Relaxed structures: InAl2P2Sb

In InAl2P2Sb, every P atom was replaced by N or As. Each began in the structure of InAl2P2Sb, and the atoms and the lattice relaxed within its symmetry.

InAl2P2Sb (Cm), relaxed in PBEsol (our DFT code):
{"group": "Cm", "cell": {"a": 13.559, "b": 4.118, "c": 5.828, "beta": 114.96}, "sites": [["Al", "2a", 0.0011, 0, 0.9653], ["Al", "2a", 0.1771, 0.5, 0.6959], ["In", "2a", 0.3206, 0, 0.3374], ["P", "2a", 0.1621, 0, 0.8974], ["P", "2a", 0.3313, 0.5, 0.6053], ["Sb", "2a", 0.0077, 0.5, 0.2488]]}

InAl2P2Sb (Cm), relaxed in r2SCAN+SOC (our DFT code):
{"group": "Cm", "cell": {"a": 13.601, "b": 4.129, "c": 5.851, "beta": 114.96}, "sites": [["Al", "2a", 0.0011, 0, 0.9656], ["Al", "2a", 0.1769, 0.5, 0.6951], ["In", "2a", 0.321, 0, 0.3375], ["P", "2a", 0.1618, 0, 0.8971], ["P", "2a", 0.3314, 0.5, 0.6066], ["Sb", "2a", 0.0079, 0.5, 0.2482]]}

InAl2P2Sb (Cm), relaxed in HSE06 (our DFT code):
{"group": "Cm", "cell": {"a": 13.588, "b": 4.126, "c": 5.846, "beta": 114.96}, "sites": [["Al", "2a", 0.0012, 0, 0.9658], ["Al", "2a", 0.1768, 0.5, 0.6948], ["In", "2a", 0.3209, 0, 0.3377], ["P", "2a", 0.1619, 0, 0.8975], ["P", "2a", 0.3314, 0.5, 0.6061], ["Sb", "2a", 0.0078, 0.5, 0.2482]]}

InAl2P2Sb (Cm), relaxed in AM05 (SIESTA):
{"group": "Cm", "cell": {"a": 13.642, "b": 4.141, "c": 5.86, "beta": 114.96}, "sites": [["Al", "2a", 0.0013, 0, 0.9662], ["Al", "2a", 0.1768, 0.5, 0.6949], ["In", "2a", 0.3209, 0, 0.3373], ["P", "2a", 0.1619, 0, 0.897], ["P", "2a", 0.3315, 0.5, 0.6061], ["Sb", "2a", 0.0077, 0.5, 0.2485]]}

InAl2N2Sb (Cm), unstable to distortion according to a learned potential, relaxed in PBEsol (our DFT code):
{"group": "Cm", "cell": {"a": 11.054, "b": 3.272, "c": 6.295, "beta": 108.77}, "sites": [["Al", "2a", 0.0065, 0, 0.1189], ["Al", "2a", 0.3052, 0, 0.2519], ["In", "2a", 0.1928, 0.5, 0.5926], ["N", "2a", 0.1615, 0, 0.3391], ["N", "2a", 0.3617, 0.5, 0.1942], ["Sb", "2a", 0.4723, 0, 0.7533]]}

InAl2N2Sb (Cm), unstable to distortion according to a learned potential, relaxed in r2SCAN+SOC (our DFT code):
{"group": "Cm", "cell": {"a": 11.05, "b": 3.278, "c": 6.355, "beta": 108.03}, "sites": [["Al", "2a", 0.0074, 0, 0.1196], ["Al", "2a", 0.3062, 0, 0.252], ["In", "2a", 0.1893, 0.5, 0.5854], ["N", "2a", 0.1612, 0, 0.3348], ["N", "2a", 0.3642, 0.5, 0.1997], ["Sb", "2a", 0.4718, 0, 0.7585]]}

InAl2N2Sb (Cm), unstable to distortion according to a learned potential, relaxed in HSE06 (our DFT code):
{"group": "Cm", "cell": {"a": 11.033, "b": 3.27, "c": 6.351, "beta": 107.9}, "sites": [["Al", "2a", 0.0077, 0, 0.1204], ["Al", "2a", 0.3054, 0, 0.2501], ["In", "2a", 0.1894, 0.5, 0.585], ["N", "2a", 0.1612, 0, 0.3357], ["N", "2a", 0.3643, 0.5, 0.2], ["Sb", "2a", 0.472, 0, 0.7587]]}

InAl2As2Sb (Cm), relaxed in r2SCAN (our DFT code):
{"group": "Cm", "cell": {"a": 13.954, "b": 4.229, "c": 5.985, "beta": 115.05}, "sites": [["Al", "2a", 0.0014, 0, 0.9775], ["Al", "2a", 0.1732, 0.5, 0.6857], ["As", "2a", 0.1608, 0, 0.8968], ["As", "2a", 0.3321, 0.5, 0.6069], ["In", "2a", 0.3248, 0, 0.3357], ["Sb", "2a", 0.0077, 0.5, 0.2475]]}

InAl2As2Sb (Cm), relaxed in PBEsol (our DFT code):
{"group": "Cm", "cell": {"a": 13.919, "b": 4.221, "c": 5.965, "beta": 115.05}, "sites": [["Al", "2a", 0.0015, 0, 0.9778], ["Al", "2a", 0.1733, 0.5, 0.6859], ["As", "2a", 0.1611, 0, 0.8971], ["As", "2a", 0.3321, 0.5, 0.6058], ["In", "2a", 0.3246, 0, 0.3356], ["Sb", "2a", 0.0074, 0.5, 0.2479]]}

InAl2As2Sb (Cm), relaxed in r2SCAN+SOC (our DFT code):
{"group": "Cm", "cell": {"a": 13.953, "b": 4.228, "c": 5.984, "beta": 115.05}, "sites": [["Al", "2a", 0.0014, 0, 0.9775], ["Al", "2a", 0.1732, 0.5, 0.6857], ["As", "2a", 0.1609, 0, 0.8969], ["As", "2a", 0.3321, 0.5, 0.6068], ["In", "2a", 0.3248, 0, 0.3357], ["Sb", "2a", 0.0076, 0.5, 0.2475]]}

InAl2As2Sb (Cm), relaxed in HSE06 (our DFT code):
{"group": "Cm", "cell": {"a": 13.952, "b": 4.228, "c": 5.983, "beta": 115.06}, "sites": [["Al", "2a", 0.0015, 0, 0.978], ["Al", "2a", 0.173, 0.5, 0.6852], ["As", "2a", 0.161, 0, 0.8973], ["As", "2a", 0.3321, 0.5, 0.6063], ["In", "2a", 0.3249, 0, 0.3358], ["Sb", "2a", 0.0075, 0.5, 0.2474]]}

InAl2As2Sb (Cm), relaxed in AM05 (SIESTA):
{"group": "Cm", "cell": {"a": 14.018, "b": 4.247, "c": 6.007, "beta": 115.06}, "sites": [["Al", "2a", 0.0015, 0, 0.9788], ["Al", "2a", 0.1729, 0.5, 0.6848], ["As", "2a", 0.161, 0, 0.8971], ["As", "2a", 0.3322, 0.5, 0.6062], ["In", "2a", 0.325, 0, 0.3355], ["Sb", "2a", 0.0074, 0.5, 0.2476]]}

InAl2As2Sb (Cm), held on the lattice of InAl2P2Sb, relaxed in r2SCAN (our DFT code):
{"group": "Cm", "cell": {"a": 13.602, "b": 4.13, "c": 5.85, "beta": 114.95}, "sites": [["Al", "2a", 0.0014, 0, 0.9773], ["Al", "2a", 0.1733, 0.5, 0.687], ["As", "2a", 0.1608, 0, 0.8955], ["As", "2a", 0.3322, 0.5, 0.6069], ["In", "2a", 0.3242, 0, 0.3346], ["Sb", "2a", 0.0081, 0.5, 0.2487]]}

InAl2As2Sb (Cm), held on the lattice of InAl2P2Sb, relaxed in PBEsol (our DFT code):
{"group": "Cm", "cell": {"a": 13.558, "b": 4.119, "c": 5.826, "beta": 114.95}, "sites": [["Al", "2a", 0.0014, 0, 0.9777], ["Al", "2a", 0.1735, 0.5, 0.6874], ["As", "2a", 0.161, 0, 0.8955], ["As", "2a", 0.3323, 0.5, 0.6058], ["In", "2a", 0.324, 0, 0.3343], ["Sb", "2a", 0.0079, 0.5, 0.2493]]}

InAl2As2Sb (Cm), held on the lattice of InAl2P2Sb, relaxed in r2SCAN+SOC (our DFT code):
{"group": "Cm", "cell": {"a": 13.6, "b": 4.129, "c": 5.849, "beta": 114.96}, "sites": [["Al", "2a", 0.0013, 0, 0.9773], ["Al", "2a", 0.1733, 0.5, 0.687], ["As", "2a", 0.1608, 0, 0.8956], ["As", "2a", 0.3322, 0.5, 0.6068], ["In", "2a", 0.3242, 0, 0.3346], ["Sb", "2a", 0.0081, 0.5, 0.2487]]}

InAl2As2Sb (Cm), held on the lattice of InAl2P2Sb, relaxed in HSE06 (our DFT code):
{"group": "Cm", "cell": {"a": 13.587, "b": 4.126, "c": 5.845, "beta": 114.96}, "sites": [["Al", "2a", 0.0014, 0, 0.9778], ["Al", "2a", 0.1732, 0.5, 0.6866], ["As", "2a", 0.1609, 0, 0.8958], ["As", "2a", 0.3322, 0.5, 0.6064], ["In", "2a", 0.3243, 0, 0.3347], ["Sb", "2a", 0.008, 0.5, 0.2487]]}
